Crystal record: HfTiMo2S8 (C2/m)

HfTiMo2S8 was modelled from HfTiSn2S8 (C2/m; itself made from SnS2 by substitution) by replacing Sn by Mo.

Method
The geometry is from r2SCAN (VASP, 450 eV cutoff) under symmetry constraints. Values from PBE (VASP) and the machine-learned potential PET-MAD-S 1.6 follow a separate relaxation.

Computing times, on virtual CPUs of a shared server
Method | k-points | One run
r2SCAN (VASP) | 6×6×6 | not given
r2SCAN (GPAW) | 6×6×6 | 6.2 min on 8 CPUs
PBE (VASP) | 6×6×6 | not given
HSE06 (VASP) | 3×3×3 | not given
PET-MAD-S 1.6 | n/a | under 1 s on 1 CPU
One run is the wall time to compute the 12-atom cell from scratch, at fixed geometry with those k-points, plus any analysis of its bands, orbitals and charges, which differs between methods.

A machine-learned potential finds that this structure, once disturbed, distorts and gains at least 23 meV per atom. The density of states is a broadened average over interpolated bands, and can be 20% or more from the value at the Fermi level itself. The formation energy's elemental references include the S8 molecule.

Structure
{"space_group": "C2/m (No. 12)", "abc_angstrom": [11.946, 6.676, 7.15], "angles": [90, 124.97, 90], "sites": [["S", "4i", 0.743, 0, 0.2399], ["S", "8j", 0.499, 0.2443, 0.2411], ["S", "4i", 0.2489, 0, 0.2446], ["Ti", "2a", 0, 0, 0], ["Mo", "4e", 0.25, 0.25, 0], ["Hf", "2c", 0, 0, 0.5]]}

Properties
Method | Formation energy (eV/atom) | Volume per atom (Å³) | Bulk modulus (GPa) | Density of states within 0.4 eV of E_F (states/eV per atom)
r2SCAN | −1.103 | 19.47 | n/a | 0.53
PBE | −0.935 | 19.49 | n/a | 0.55
PET-MAD-S 1.6 | −1.134 | 19.45 | 52 | n/a

It has no band gap in r2SCAN, and the states at the Fermi level are mainly Mo d and S p.

Stability
At 0 K, PET-MAD-S 1.6 finds it unstable, with imaginary vibration at the zone centre (down to 119i cm⁻¹).